Crystal record: Sn4PbGe3 (Pm)

This crystal was modelled from Sn4SiGe3 (Pm; itself made from Sn by substitution) by replacing Si by Pb.

The DFT code relaxed the cell in PBEsol, with the DFT code's soft PAW datasets, plane waves to 420 eV, Gaussian smearing of 0.1 eV. A copy was also relaxed with the machine-learned potential MACE-MPA-0.

Computing times, on virtual CPUs of a shared Intel Xeon (Granite Rapids) server
Method | k-points | One run
PBEsol | 6×9×4 | 3.4 min on 2 CPUs
r2SCAN+rVV10 | 6×9×4 | 3 min on 2 CPUs
MACE-MPA-0 | n/a | under 1 s on 1 CPU
One run is the wall time to compute the 8-atom cell from scratch, at fixed geometry with those k-points, plus any analysis of its bands, orbitals and charges, which differs between methods.

The density of states is a broadened average over interpolated bands, and can be 20% or more from the value at the Fermi level itself.

The crystal is monoclinic (Pm). Its primitive cell in extended XYZ format, in Å:
8
Lattice="6.3132 0 0.0048 0 4.3954 0 0.0067 0 8.8788" pbc="T T T"
Pb 3.294 0 4.483
Ge 1.533 2.198 0.037
Ge 4.698 0 6.794
Ge 0.116 2.198 2.077
Sn 3.054 0 8.862
Sn 6.219 2.198 6.791
Sn 1.453 2.198 4.385
Sn 4.913 0 2.107

At 0 K, MACE-MPA-0 finds no imaginary vibration in a supercell of 32 atoms. In PBEsol it is unstable against its elements.

Method | Formation energy (eV/atom) | Volume per atom (Å³) | Bulk modulus (GPa) | Density of states at E_F (states/eV per atom)
PBEsol | 0.091 | 30.80 | n/a | 0.11
MACE-MPA-0 | 0.098 | 31.33 | 36 | n/a

It has no band gap in PBEsol.